Relaxed structures: Ga2AlAs3

Biaxial strain was applied to Ga2AlAs3 in the (0001) plane. Positive strain is tensile. The atoms and the rest of the lattice relaxed, so that the only stress is the imposed one.

Ga2AlAs3 (P3m1), relaxed in HSE06:
{"group": "P3m1", "cell": {"a": 4.008, "c": 19.792}, "sites": [["Al", "1b", "1/3", "2/3", 0.3329], ["Al", "1b", "1/3", "2/3", 0.9996], ["As", "1b", "1/3", "2/3", 0.1245], ["As", "1b", "1/3", "2/3", 0.4578], ["As", "1b", "1/3", "2/3", 0.7915], ["As", "1c", "2/3", "1/3", 0.2916], ["As", "1c", "2/3", "1/3", 0.6248], ["As", "1c", "2/3", "1/3", 0.9583], ["Ga", "1b", "1/3", "2/3", 0.6667], ["Ga", "1c", "2/3", "1/3", 0.1668], ["Ga", "1c", "2/3", "1/3", 0.5], ["Ga", "1c", "2/3", "1/3", 0.8335]]}

Ga2AlAs3 (P3m1), relaxed in r2SCAN:
{"group": "P3m1", "cell": {"a": 3.998, "c": 19.766}, "sites": [["Al", "1b", "1/3", "2/3", 0.333], ["Al", "1b", "1/3", "2/3", 0.9995], ["As", "1b", "1/3", "2/3", 0.1245], ["As", "1b", "1/3", "2/3", 0.4579], ["As", "1b", "1/3", "2/3", 0.7914], ["As", "1c", "2/3", "1/3", 0.2915], ["As", "1c", "2/3", "1/3", 0.6248], ["As", "1c", "2/3", "1/3", 0.958], ["Ga", "1b", "1/3", "2/3", 0.6667], ["Ga", "1c", "2/3", "1/3", 0.167], ["Ga", "1c", "2/3", "1/3", 0.5003], ["Ga", "1c", "2/3", "1/3", 0.8334]]}

Ga2AlAs3 (P3m1), +1.2% biaxial strain in the (0001) plane, relaxed in HSE06:
{"group": "P3m1", "cell": {"a": 4.057, "c": 19.703}, "sites": [["Al", "1b", "1/3", "2/3", 0.3325], ["Al", "1b", "1/3", "2/3", 0.9993], ["As", "1b", "1/3", "2/3", 0.1249], ["As", "1b", "1/3", "2/3", 0.4581], ["As", "1b", "1/3", "2/3", 0.7919], ["As", "1c", "2/3", "1/3", 0.292], ["As", "1c", "2/3", "1/3", 0.6251], ["As", "1c", "2/3", "1/3", 0.9587], ["Ga", "1b", "1/3", "2/3", 0.6663], ["Ga", "1c", "2/3", "1/3", 0.1665], ["Ga", "1c", "2/3", "1/3", 0.4996], ["Ga", "1c", "2/3", "1/3", 0.8332]]}

Ga2AlAs3 (P3m1), +1.2% biaxial strain in the (0001) plane, relaxed in PBEsol:
{"group": "P3m1", "cell": {"a": 4.042, "c": 19.637}, "sites": [["Al", "1b", "1/3", "2/3", 0.3326], ["Al", "1b", "1/3", "2/3", 0.9991], ["As", "1b", "1/3", "2/3", 0.1249], ["As", "1b", "1/3", "2/3", 0.4584], ["As", "1b", "1/3", "2/3", 0.7918], ["As", "1c", "2/3", "1/3", 0.2919], ["As", "1c", "2/3", "1/3", 0.6252], ["As", "1c", "2/3", "1/3", 0.9584], ["Ga", "1b", "1/3", "2/3", 0.6663], ["Ga", "1c", "2/3", "1/3", 0.1665], ["Ga", "1c", "2/3", "1/3", 0.4998], ["Ga", "1c", "2/3", "1/3", 0.833]]}

Ga2AlAs3 (P3m1), +1.2% biaxial strain in the (0001) plane, relaxed in r2SCAN:
{"group": "P3m1", "cell": {"a": 4.046, "c": 19.681}, "sites": [["Al", "1b", "1/3", "2/3", 0.3326], ["Al", "1b", "1/3", "2/3", 0.9992], ["As", "1b", "1/3", "2/3", 0.1248], ["As", "1b", "1/3", "2/3", 0.4582], ["As", "1b", "1/3", "2/3", 0.7917], ["As", "1c", "2/3", "1/3", 0.2919], ["As", "1c", "2/3", "1/3", 0.6251], ["As", "1c", "2/3", "1/3", 0.9585], ["Ga", "1b", "1/3", "2/3", 0.6663], ["Ga", "1c", "2/3", "1/3", 0.1666], ["Ga", "1c", "2/3", "1/3", 0.4999], ["Ga", "1c", "2/3", "1/3", 0.8331]]}

Ga2AlAs3 (P3m1), +2.4% biaxial strain in the (0001) plane, relaxed in HSE06:
{"group": "P3m1", "cell": {"a": 4.105, "c": 19.62}, "sites": [["Al", "1b", "1/3", "2/3", 0.3321], ["Al", "1b", "1/3", "2/3", 0.999], ["As", "1b", "1/3", "2/3", 0.1252], ["As", "1b", "1/3", "2/3", 0.4583], ["As", "1b", "1/3", "2/3", 0.7922], ["As", "1c", "2/3", "1/3", 0.2924], ["As", "1c", "2/3", "1/3", 0.6254], ["As", "1c", "2/3", "1/3", 0.9592], ["Ga", "1b", "1/3", "2/3", 0.6659], ["Ga", "1c", "2/3", "1/3", 0.1662], ["Ga", "1c", "2/3", "1/3", 0.4992], ["Ga", "1c", "2/3", "1/3", 0.8329]]}

Ga2AlAs3 (P3m1), +2.4% biaxial strain in the (0001) plane, relaxed in PBEsol:
{"group": "P3m1", "cell": {"a": 4.09, "c": 19.547}, "sites": [["Al", "1b", "1/3", "2/3", 0.3321], ["Al", "1b", "1/3", "2/3", 0.9988], ["As", "1b", "1/3", "2/3", 0.1253], ["As", "1b", "1/3", "2/3", 0.4586], ["As", "1b", "1/3", "2/3", 0.7921], ["As", "1c", "2/3", "1/3", 0.2923], ["As", "1c", "2/3", "1/3", 0.6256], ["As", "1c", "2/3", "1/3", 0.959], ["Ga", "1b", "1/3", "2/3", 0.6659], ["Ga", "1c", "2/3", "1/3", 0.1662], ["Ga", "1c", "2/3", "1/3", 0.4994], ["Ga", "1c", "2/3", "1/3", 0.8327]]}

Ga2AlAs3 (P3m1), +2.4% biaxial strain in the (0001) plane, relaxed in r2SCAN:
{"group": "P3m1", "cell": {"a": 4.094, "c": 19.602}, "sites": [["Al", "1b", "1/3", "2/3", 0.3322], ["Al", "1b", "1/3", "2/3", 0.9989], ["As", "1b", "1/3", "2/3", 0.1251], ["As", "1b", "1/3", "2/3", 0.4584], ["As", "1b", "1/3", "2/3", 0.7921], ["As", "1c", "2/3", "1/3", 0.2923], ["As", "1c", "2/3", "1/3", 0.6254], ["As", "1c", "2/3", "1/3", 0.959], ["Ga", "1b", "1/3", "2/3", 0.666], ["Ga", "1c", "2/3", "1/3", 0.1663], ["Ga", "1c", "2/3", "1/3", 0.4995], ["Ga", "1c", "2/3", "1/3", 0.8329]]}

Ga2AlAs3 (P3m1), +3.6% biaxial strain in the (0001) plane, relaxed in HSE06:
{"group": "P3m1", "cell": {"a": 4.153, "c": 19.542}, "sites": [["Al", "1b", "1/3", "2/3", 0.3317], ["Al", "1b", "1/3", "2/3", 0.9987], ["As", "1b", "1/3", "2/3", 0.1254], ["As", "1b", "1/3", "2/3", 0.4585], ["As", "1b", "1/3", "2/3", 0.7925], ["As", "1c", "2/3", "1/3", 0.2927], ["As", "1c", "2/3", "1/3", 0.6257], ["As", "1c", "2/3", "1/3", 0.9596], ["Ga", "1b", "1/3", "2/3", 0.6656], ["Ga", "1c", "2/3", "1/3", 0.1659], ["Ga", "1c", "2/3", "1/3", 0.4988], ["Ga", "1c", "2/3", "1/3", 0.8327]]}

Ga2AlAs3 (P3m1), +3.6% biaxial strain in the (0001) plane, relaxed in PBEsol:
{"group": "P3m1", "cell": {"a": 4.138, "c": 19.461}, "sites": [["Al", "1b", "1/3", "2/3", 0.3317], ["Al", "1b", "1/3", "2/3", 0.9984], ["As", "1b", "1/3", "2/3", 0.1255], ["As", "1b", "1/3", "2/3", 0.4588], ["As", "1b", "1/3", "2/3", 0.7925], ["As", "1c", "2/3", "1/3", 0.2928], ["As", "1c", "2/3", "1/3", 0.6259], ["As", "1c", "2/3", "1/3", 0.9595], ["Ga", "1b", "1/3", "2/3", 0.6656], ["Ga", "1c", "2/3", "1/3", 0.1659], ["Ga", "1c", "2/3", "1/3", 0.4989], ["Ga", "1c", "2/3", "1/3", 0.8325]]}

Ga2AlAs3 (P3m1), +3.6% biaxial strain in the (0001) plane, relaxed in r2SCAN:
{"group": "P3m1", "cell": {"a": 4.142, "c": 19.528}, "sites": [["Al", "1b", "1/3", "2/3", 0.3318], ["Al", "1b", "1/3", "2/3", 0.9986], ["As", "1b", "1/3", "2/3", 0.1253], ["As", "1b", "1/3", "2/3", 0.4586], ["As", "1b", "1/3", "2/3", 0.7924], ["As", "1c", "2/3", "1/3", 0.2927], ["As", "1c", "2/3", "1/3", 0.6257], ["As", "1c", "2/3", "1/3", 0.9594], ["Ga", "1b", "1/3", "2/3", 0.6657], ["Ga", "1c", "2/3", "1/3", 0.1661], ["Ga", "1c", "2/3", "1/3", 0.4991], ["Ga", "1c", "2/3", "1/3", 0.8327]]}

Ga2AlAs3 (P3m1), +3.6% biaxial strain in the (0001) plane, other dimensions held, relaxed in HSE06:
{"group": "P3m1", "cell": {"a": 4.153, "c": 19.792}, "sites": [["Al", "1b", "1/3", "2/3", 0.3321], ["Al", "1b", "1/3", "2/3", 0.999], ["As", "1b", "1/3", "2/3", 0.1252], ["As", "1b", "1/3", "2/3", 0.4583], ["As", "1b", "1/3", "2/3", 0.7922], ["As", "1c", "2/3", "1/3", 0.2924], ["As", "1c", "2/3", "1/3", 0.6254], ["As", "1c", "2/3", "1/3", 0.9593], ["Ga", "1b", "1/3", "2/3", 0.6659], ["Ga", "1c", "2/3", "1/3", 0.1662], ["Ga", "1c", "2/3", "1/3", 0.4991], ["Ga", "1c", "2/3", "1/3", 0.833]]}

Ga2AlAs3 (P3m1), +3.6% biaxial strain in the (0001) plane, other dimensions held, relaxed in PBEsol:
{"group": "P3m1", "cell": {"a": 4.138, "c": 19.733}, "sites": [["Al", "1b", "1/3", "2/3", 0.3321], ["Al", "1b", "1/3", "2/3", 0.9988], ["As", "1b", "1/3", "2/3", 0.1252], ["As", "1b", "1/3", "2/3", 0.4585], ["As", "1b", "1/3", "2/3", 0.7922], ["As", "1c", "2/3", "1/3", 0.2924], ["As", "1c", "2/3", "1/3", 0.6255], ["As", "1c", "2/3", "1/3", 0.9591], ["Ga", "1b", "1/3", "2/3", 0.6659], ["Ga", "1c", "2/3", "1/3", 0.1662], ["Ga", "1c", "2/3", "1/3", 0.4993], ["Ga", "1c", "2/3", "1/3", 0.8328]]}

Ga2AlAs3 (P3m1), +3.6% biaxial strain in the (0001) plane, other dimensions held, relaxed in r2SCAN:
{"group": "P3m1", "cell": {"a": 4.142, "c": 19.766}, "sites": [["Al", "1b", "1/3", "2/3", 0.3321], ["Al", "1b", "1/3", "2/3", 0.9989], ["As", "1b", "1/3", "2/3", 0.1251], ["As", "1b", "1/3", "2/3", 0.4583], ["As", "1b", "1/3", "2/3", 0.7921], ["As", "1c", "2/3", "1/3", 0.2924], ["As", "1c", "2/3", "1/3", 0.6254], ["As", "1c", "2/3", "1/3", 0.9591], ["Ga", "1b", "1/3", "2/3", 0.666], ["Ga", "1c", "2/3", "1/3", 0.1663], ["Ga", "1c", "2/3", "1/3", 0.4994], ["Ga", "1c", "2/3", "1/3", 0.8329]]}
